Relaxed structures: CaCuSb

Films of CaCuSb with (11-20) faces were cut to different thicknesses. Each has the bulk's composition, and bare surfaces. The in-plane lattice was held at the bulk's, and all atoms relaxed.

CaCuSb (P63/mmc), relaxed in GAM (VASP):
{"group": "P6_3/mmc", "cell": {"a": 4.587, "c": 8.027}, "sites": [["Ca", "2a", 0, 0, 0], ["Cu", "2c", "1/3", "2/3", 0.25], ["Sb", "2d", "1/3", "2/3", 0.75]]}

The (11-20) surface of CaCuSb (P63/mmc), 4.4 Å film, relaxed in GAM (VASP):
12
Lattice="8.0268 0 0 0 7.9444 0 0 0 15.2005" pbc="T T F"
Sb 2.007 1.45 6.271
Sb 6.02 6.494 6.271
Cu 6.02 1.196 6.628
Cu 2.007 6.748 6.628
Ca 0 3.972 6.813
Ca 4.013 3.972 6.813
Ca 0 0 8.387
Ca 4.013 0 8.387
Cu 2.007 2.776 8.572
Cu 6.02 5.168 8.572
Sb 6.02 2.522 8.93
Sb 2.007 5.422 8.93

The (11-20) surface of CaCuSb (P63/mmc), 6.6 Å film, relaxed in GAM (VASP):
18
Lattice="8.0268 0 0 0 7.9444 0 0 0 17.4009" pbc="T T F"
Sb 2.007 1.569 6.143
Sb 6.02 6.375 6.143
Cu 6.02 0.921 6.677
Ca 0 3.972 6.664
Ca 4.013 3.972 6.664
Cu 2.007 7.024 6.677
Ca 0 0 8.7
Ca 4.013 0 8.7
Cu 2.007 2.43 8.7
Sb 6.02 2.625 8.7
Sb 2.007 5.319 8.7
Cu 6.02 5.515 8.7
Cu 6.02 0.921 10.724
Ca 0 3.972 10.737
Ca 4.013 3.972 10.737
Cu 2.007 7.024 10.724
Sb 2.007 1.569 11.258
Sb 6.02 6.375 11.258

The (11-20) surface of CaCuSb (P63/mmc), 8.8 Å film, relaxed in GAM (VASP):
24
Lattice="8.0268 0 0 0 7.9444 0 0 0 19.6014" pbc="T T F"
Sb 2.007 1.512 6.166
Sb 6.02 6.433 6.166
Cu 6.02 1.017 6.596
Ca 0 3.972 6.619
Ca 4.013 3.972 6.619
Cu 2.007 6.927 6.596
Ca 0 0 8.606
Ca 4.013 0 8.606
Cu 2.007 2.587 8.623
Cu 6.02 5.357 8.623
Sb 6.02 2.643 8.656
Sb 2.007 5.301 8.656
Sb 2.007 1.329 10.946
Sb 6.02 6.615 10.946
Cu 6.02 1.385 10.979
Ca 0 3.972 10.995
Ca 4.013 3.972 10.995
Cu 2.007 6.56 10.979
Ca 0 0 12.983
Ca 4.013 0 12.983
Cu 2.007 2.955 13.006
Cu 6.02 4.989 13.006
Sb 6.02 2.461 13.435
Sb 2.007 5.484 13.435
